Crystal record: In3BiAlAs3 (R3m)

This crystal was modelled from In3BiAlSb3 (R3m; itself made from InSb by substitution) by replacing Sb by As.

Structure relaxed by PBE in the program VASP. Relaxed separately: the machine-learned potential PET-OMat-S.

Computing times, on virtual CPUs of a shared server
Method | k-points | One run
PBE (VASP) | 9×9×9 | 2.3 min on 6 CPUs
r2SCAN+D3(BJ) (VASP) | 9×9×9 | 6 min on 6 CPUs
PET-OMat-S | n/a | under 1 s on 1 CPU
One run is the wall time to compute the 8-atom cell from scratch, at fixed geometry with those k-points, plus any analysis of its bands, orbitals and charges, which differs between methods.

The density of states is a broadened average over interpolated bands, and can be 20% or more from the value at the Fermi level itself.

Property | PBE | PET-OMat-S
Formation energy (eV/atom) | −0.168 | −0.162
Volume per atom (Å³) | 30.38 | 30.35
Bulk modulus (GPa) | n/a | 44
Density of states at E_F (states/eV per atom) | 0.11 | n/a

It has no band gap in PBE.

At 0 K, PET-OMat-S finds no imaginary vibration in a supercell of 32 atoms.

Trigonal, R3m (No. 160, hexagonal axes), with a = 4.390 Å, c = 43.693 Å
Al 3a (0, 0, 0.7517)
In 3a (0, 0, 0.0079), 3a (0, 0, 0.2435), 3a (0, 0, 0.4955)
As 3a (0, 0, 0.1827), 3a (0, 0, 0.4338), 3a (0, 0, 0.6947)
Bi 3a (0, 0, 0.9403)